Crystal record: TaNb3AsP3 (C2)

The starting structure is that of NbP (I4_1md), with 1/4 of the Nb replaced by Ta and 1/4 of the P replaced by As in one ordered arrangement.

How was it computed?
We optimised the atoms and lattice with plane-wave r2SCAN in VASP, keeping the symmetry. For comparison we relaxed it with PBEsol (GPAW) and the machine-learned potential PET-OMat-S.

Computing times, on virtual CPUs of a shared Intel Xeon server
Method | k-points | One run
r2SCAN (VASP) | 6×6×6 | not given
r2SCAN (GPAW) | 6×6×6 | 3.8 min on 6 CPUs
PBEsol (GPAW) | 6×6×6 | 3.4 min on 2 CPUs
r2SCAN+rVV10 (VASP) | 6×6×6 | not given
PET-OMat-S | n/a | under 1 s on 1 CPU
One run is the wall time to compute the 8-atom cell from scratch, at fixed geometry with those k-points, plus any analysis of its bands, orbitals and charges, which differs between methods.

The formation energy's elemental references include orthorhombic P.

Where are the atoms?
The crystal is monoclinic (C2). Its primitive cell in extended XYZ format, in Å:
8
Lattice="2.3813 -5.7493 0.0065 2.3813 5.7493 0.0065 0.013 0 4.7593" pbc="T T T"
P 1.187 -1.922 3.582
P 3.588 -1.922 1.19
P 2.388 -4.812 2.386
As 2.381 0.965 0.006
Nb 3.552 -2.85 3.555
Nb 1.223 -2.85 1.217
Nb 2.388 -0.031 2.386
Ta 2.381 5.725 0.006

Ta has 2 As at 2.58 and 4 P at 2.52 to 2.57 Å.

What is known of its stability?
At 0 K, PBEsol finds no imaginary vibration at the zone centre.

What does the calculation predict?
Formation energy (eV/atom): r2SCAN gives −0.990, PBEsol gives −0.990, PET-OMat-S gives −0.872
Bulk modulus (GPa): PBEsol gives 200, PET-OMat-S gives 183
Shear modulus (GPa): PBEsol gives 114, PET-OMat-S gives 102